Computed properties of In5GaAs2Sb4 (Cm)

The starting structure is that of InSb (F-43m), with 1/6 of the In replaced by Ga and 1/3 of the Sb replaced by As in one ordered arrangement.

Method
We optimised the atoms and lattice with plane-wave r2SCAN, keeping the symmetry. For comparison we relaxed it with the hybrid HISS+SOC and PBEsol.

Computing times, on virtual CPUs of a shared AMD EPYC server
Method | k-points | One run
r2SCAN | 6×3×6 | 2.3 min on 2 CPUs
PBEsol | 6×3×6 | 2.3 min on 1 CPU
r2SCAN+D3(BJ) | 6×3×6 | 95 s on 1 CPU
HSE06 | 4×2×4 | 2.8 min on 2 CPUs
HISS+SOC | 4×2×4 | 5 min on 16 CPUs
One run is the wall time to compute the 12-atom cell from scratch, at fixed geometry with those k-points, plus any analysis of its bands, orbitals and charges, which differs between methods. Semilocal runs correct the energies, forces and stresses of HSE06 and HISS+SOC for a coarse k-mesh, and a single run's time leaves them out.

HISS is a doubly range-separated hybrid on PBE, with exact exchange only at middle range.

Structure
data_In5GaAs2Sb4
_symmetry_space_group_name_H-M 'Cm'
_symmetry_Int_Tables_number 8
_cell_length_a 19.476
_cell_length_b 4.484
_cell_length_c 8.981
_cell_angle_alpha 90
_cell_angle_beta 103.26
_cell_angle_gamma 90
loop_
_atom_site_label
_atom_site_fract_x
_atom_site_fract_y
_atom_site_fract_z
Ga1 0.0031 0 0.993
As1 0.7516 0 0.1174
As2 0.08 0 0.8061
In1 0.6712 0 0.3185
In2 0.3304 0 0.1573
In3 0.3322 0 0.673
In4 0.0051 0 0.513
In5 0.6592 0 0.8465
Sb1 0.4157 0 0.4583
Sb2 0.0826 0 0.2777
Sb3 0.7438 0 0.6284
Sb4 0.4251 0 0.9607

Stability
At 0 K, r2SCAN finds no imaginary vibration at the zone centre.

Properties
Property | Method and value
Band gap (eV) | r2SCAN gives 0.00, HISS+SOC gives 0.24, PBEsol gives 0.00
Formation energy (eV/atom) | r2SCAN gives −0.269, PBEsol gives −0.103
Volume per atom (Å³) | r2SCAN gives 31.81, HISS+SOC gives 30.99, PBEsol gives 31.34
Bulk modulus (GPa) | PBEsol gives 47

It has no band gap in r2SCAN.